Relaxed structures: MoFe2B4

In MoFe2B4, one Mo atom in 5 was replaced by Nb, W or Re. All runs used one cell of 35 atoms, in which the atoms and the lattice relaxed.

Nb substituting for Mo in MoFe2B4 (Immm), 1 in 5, spin-polarized, relaxed in PBEsol:
{"group": "C2/m", "cell": {"a": 9.411, "b": 12.504, "c": 6.679, "beta": 133.54}, "sites": [["B", "4g", 0, 0.1532, 0], ["B", "4h", 0, 0.426, 0.5], ["B", "8j", 0.1, 0.3471, 0.3998], ["B", "8j", 0.101, 0.0744, 0.9026], ["B", "8j", 0.1985, 0.4256, 0.2985], ["B", "8j", 0.201, 0.1526, 0.8016], ["Fe", "4g", 0, 0.3157, 0], ["Fe", "8j", 0.1005, 0.1843, 0.3984], ["Fe", "8j", 0.1986, 0.3156, 0.7977], ["Mo", "4i", 0.1, 0.5, 0.8996], ["Mo", "4i", 0.2004, 0, 0.3005], ["Nb", "2c", 0, 0, 0.5]]}

W substituting for Mo in MoFe2B4 (Immm), 1 in 5, spin-polarized, relaxed in PBEsol:
{"group": "C2/m", "cell": {"a": 9.393, "b": 12.49, "c": 6.665, "beta": 133.6}, "sites": [["B", "4g", 0, 0.1533, 0], ["B", "4h", 0, 0.4257, 0.5], ["B", "8j", 0.1002, 0.3468, 0.4002], ["B", "8j", 0.1003, 0.0743, 0.9005], ["B", "8j", 0.1999, 0.4257, 0.2999], ["B", "8j", 0.2002, 0.1531, 0.8003], ["Fe", "4g", 0, 0.3162, 0], ["Fe", "8j", 0.1, 0.1838, 0.3996], ["Fe", "8j", 0.1997, 0.3161, 0.7997], ["Mo", "4i", 0.0994, 0.5, 0.8994], ["Mo", "4i", 0.1999, 0, 0.3], ["W", "2c", 0, 0, 0.5]]}

Re substituting for Mo in MoFe2B4 (Immm), 1 in 5, spin-polarized, relaxed in PBEsol:
{"group": "C2/m", "cell": {"a": 9.384, "b": 12.486, "c": 6.658, "beta": 133.64}, "sites": [["B", "4g", 0, 0.1533, 0], ["B", "4h", 0, 0.4254, 0.5], ["B", "8j", 0.0998, 0.0746, 0.8995], ["B", "8j", 0.1002, 0.3465, 0.4006], ["B", "8j", 0.2, 0.4255, 0.3], ["B", "8j", 0.2008, 0.1542, 0.801], ["Fe", "4g", 0, 0.3163, 0], ["Fe", "8j", 0.0994, 0.1833, 0.4013], ["Fe", "8j", 0.2004, 0.3165, 0.8011], ["Mo", "4i", 0.1, 0.5, 0.8999], ["Mo", "4i", 0.2001, 0, 0.2995], ["Re", "2c", 0, 0, 0.5]]}
